Relaxed structures: BaNb2O6

In BaNb2O6, a fraction x of the Ba atoms was replaced by Sr. Every composition used one cell of 18 atoms with 2 of these sites, and the atoms and the lattice relaxed.

BaNb2O6 (Pbam), relaxed in r2SCAN (VASP):
{"group": "Pbam", "cell": {"a": 6.128, "b": 10.466, "c": 3.898}, "sites": [["Ba", "2a", 0, 0, 0], ["Nb", "4h", 0.0451, 0.3484, 0.5], ["O", "4g", 0.0924, 0.3482, 0], ["O", "4h", 0.1136, 0.8048, 0.5], ["O", "4h", 0.1956, 0.5397, 0.5]]}

BaNb2O6 (Pbam), relaxed in PBEsol (Quantum ESPRESSO):
{"group": "Pbam", "cell": {"a": 6.087, "b": 10.419, "c": 3.893}, "sites": [["Ba", "2a", 0, 0, 0], ["Nb", "4h", 0.0483, 0.3492, 0.5], ["O", "4g", 0.094, 0.3487, 0], ["O", "4h", 0.1122, 0.8051, 0.5], ["O", "4h", 0.1966, 0.5391, 0.5]]}

BaSrNb4O12 (P2/m), unstable to distortion according to a learned potential, relaxed in r2SCAN (VASP):
{"group": "P2/m", "cell": {"a": 6.028, "b": 3.874, "c": 10.497, "beta": 90.69}, "sites": [["Ba", "1g", 0.5, 0, 0.5], ["Nb", "2n", 0.0457, 0.5, 0.6531], ["Nb", "2n", 0.4518, 0.5, 0.1484], ["O", "2m", 0.0954, 0, 0.6504], ["O", "2m", 0.3982, 0, 0.1445], ["O", "2n", 0.1057, 0.5, 0.192], ["O", "2n", 0.1975, 0.5, 0.4598], ["O", "2n", 0.2967, 0.5, 0.9583], ["O", "2n", 0.3925, 0.5, 0.6966], ["Sr", "1a", 0, 0, 0]]}

BaSrNb4O12 (P2/m), unstable to distortion according to a learned potential, relaxed in PBEsol (Quantum ESPRESSO):
{"group": "P2/m", "cell": {"a": 5.973, "b": 3.87, "c": 10.478, "beta": 90.71}, "sites": [["Ba", "1g", 0.5, 0, 0.5], ["Nb", "2n", 0.0483, 0.5, 0.6519], ["Nb", "2n", 0.4491, 0.5, 0.1472], ["O", "2m", 0.0964, 0, 0.6492], ["O", "2m", 0.3966, 0, 0.1428], ["O", "2n", 0.1047, 0.5, 0.1925], ["O", "2n", 0.1991, 0.5, 0.4609], ["O", "2n", 0.2945, 0.5, 0.9589], ["O", "2n", 0.394, 0.5, 0.6969], ["Sr", "1a", 0, 0, 0]]}

SrNb2O6 (Pbam), unstable to distortion according to a learned potential, relaxed in r2SCAN (VASP):
{"group": "Pbam", "cell": {"a": 5.871, "b": 10.655, "c": 3.848}, "sites": [["Nb", "4h", 0.0456, 0.3517, 0.5], ["O", "4g", 0.1022, 0.3601, 0], ["O", "4h", 0.103, 0.8028, 0.5], ["O", "4h", 0.2097, 0.5402, 0.5], ["Sr", "2a", 0, 0, 0]]}

SrNb2O6 (Pbam), unstable to distortion according to a learned potential, relaxed in PBEsol (Quantum ESPRESSO):
{"group": "Pbam", "cell": {"a": 5.792, "b": 10.688, "c": 3.844}, "sites": [["Nb", "4h", 0.0472, 0.3534, 0.5], ["O", "4g", 0.103, 0.3627, 0], ["O", "4h", 0.1028, 0.801, 0.5], ["O", "4h", 0.2134, 0.5389, 0.5], ["Sr", "2a", 0, 0, 0]]}
